Relaxed structures: AlTaO4

Films of AlTaO4 with (110) faces were cut to different thicknesses. Each has the bulk's composition, and bare surfaces. The in-plane lattice was held at the bulk's, and all atoms relaxed.

The (110) surface of AlTaO4 (C2/m), 3.6 Å film, relaxed in PBE (VASP):
12
Lattice="6.5141 0 0 -1.8639 6.1459 0 0 0 15.5965" pbc="T T F"
O 0.78 1.17 6.306
O 4.704 2.169 6.887
Al 0.092 2.749 7.218
O 1.829 3.407 7.274
O -0.842 4.366 7.371
Ta 1.027 0.175 7.817
Ta 3.623 3.606 7.78
O 3.628 5.561 8.226
O 2.821 0.374 8.322
Al 4.559 1.033 8.378
O -0.053 1.613 8.709
O 3.87 2.612 9.29

The (110) surface of AlTaO4 (C2/m), 7.2 Å film, relaxed in PBE (VASP):
24
Lattice="6.5141 0 0 -1.8639 6.1459 0 0 0 19.2206" pbc="T T F"
O 0.525 1.237 6.396
O -0.901 4.325 7.085
O 1.812 3.455 7.163
Al 0.083 2.74 7.312
O 4.728 2.147 7.485
Ta 1.046 0.048 7.732
O 2.862 0.298 7.788
Ta 3.537 3.687 7.782
O 3.645 5.621 8.041
Al 4.369 0.736 8.528
O 0.377 1.746 8.913
O 3.384 3.29 9.544
O -0.597 5.455 9.677
O 4.273 0.853 10.308
Al 0.281 1.863 10.692
O -0.858 3.124 11.18
O 1.788 2.301 11.433
Ta -0.751 5.058 11.438
Ta 3.604 2.551 11.489
O -0.078 0.453 11.735
Al 2.704 6.005 11.909
O 3.687 4.42 12.136
O 0.974 5.29 12.057
O 4.125 1.362 12.825

The (110) surface of AlTaO4 (C2/m), 10.9 Å film, relaxed in PBE (VASP):
36
Lattice="6.5141 0 0 -1.8639 6.1459 0 0 0 22.8447" pbc="T T F"
O 0.743 1.178 6.479
O 4.708 2.181 6.984
O 1.821 3.484 7.059
Al 0.092 2.743 7.186
O -0.782 4.391 7.278
Ta 3.589 3.713 7.548
O 3.612 5.623 7.939
Ta 1.1 0.099 7.95
O 2.891 0.446 8.263
Al 4.597 0.982 8.505
O -0.034 1.808 8.793
O 3.658 2.991 9.237
O -1.091 5.962 10.011
O 4.689 0.91 10.457
Al 0.066 1.554 10.676
O 1.742 2.187 11.034
O -0.777 3.152 11.135
Ta 3.514 2.579 11.206
Ta -0.727 4.983 11.639
O 3.563 4.411 11.709
O 1.044 5.376 11.81
Al 2.721 6.009 12.169
O -0.039 0.507 12.388
O 3.877 1.601 12.834
O -0.872 4.572 13.607
O 2.82 5.755 14.052
Al 0.054 0.435 14.34
O 1.759 0.971 14.582
Ta 3.551 1.318 14.894
O 5.688 1.94 14.905
Ta -0.802 3.85 15.297
O 3.568 3.171 15.567
Al 2.694 4.82 15.659
O 0.965 4.078 15.786
O 4.592 5.382 15.86
O 3.907 0.239 16.366
